Relaxed structures: Zr4C3N

In Zr4C3N, one N atom in 4 was replaced by O, F or S. All runs used one cell of 32 atoms, in which the atoms and the lattice relaxed.

O substituting for N in Zr4C3N (R-3m), 1 in 4, relaxed in PBE (Quantum ESPRESSO):
{"group": "R-3m", "cell": {"a": 6.634, "c": 32.395}, "sites": [["C", "3b", 0, 0, 0.5], ["C", "6c", 0, 0, 0.2519], ["C", "9d", 0, 0.5, 0.5], ["C", "18h", 0.001, 0.5005, 0.7481], ["N", "9e", 0, 0.5, 0], ["O", "3a", 0, 0, 0], ["Zr", "6c", 0, 0, 0.1254], ["Zr", "6c", 0, 0, 0.3757], ["Zr", "18h", 0.0006, 0.5003, 0.1257], ["Zr", "18h", 0.0052, 0.5026, 0.3768]]}

F substituting for N in Zr4C3N (R-3m), 1 in 4, relaxed in PBE (Quantum ESPRESSO):
{"group": "R-3m", "cell": {"a": 6.658, "c": 32.445}, "sites": [["C", "3b", 0, 0, 0.5], ["C", "6c", 0, 0, 0.2508], ["C", "9d", 0, 0.5, 0.5], ["C", "18h", 0.0019, 0.501, 0.7479], ["F", "3a", 0, 0, 0], ["N", "9e", 0, 0.5, 0], ["Zr", "6c", 0, 0, 0.1251], ["Zr", "6c", 0, 0, 0.3756], ["Zr", "18h", 0.0012, 0.5006, 0.1261], ["Zr", "18h", 0.0148, 0.5074, 0.378]]}

S substituting for N in Zr4C3N (R-3m), 1 in 4, relaxed in PBE (Quantum ESPRESSO):
{"group": "R-3m", "cell": {"a": 6.689, "c": 32.719}, "sites": [["C", "3b", 0, 0, 0.5], ["C", "6c", 0, 0, 0.2494], ["C", "9d", 0, 0.5, 0.5], ["C", "18h", 0.0007, 0.5003, 0.2511], ["N", "9e", 0, 0.5, 0], ["S", "3a", 0, 0, 0], ["Zr", "6c", 0, 0, 0.1258], ["Zr", "6c", 0, 0, 0.3758], ["Zr", "18h", 0.0022, 0.5011, 0.1263], ["Zr", "18h", 0.0145, 0.5073, 0.3791]]}
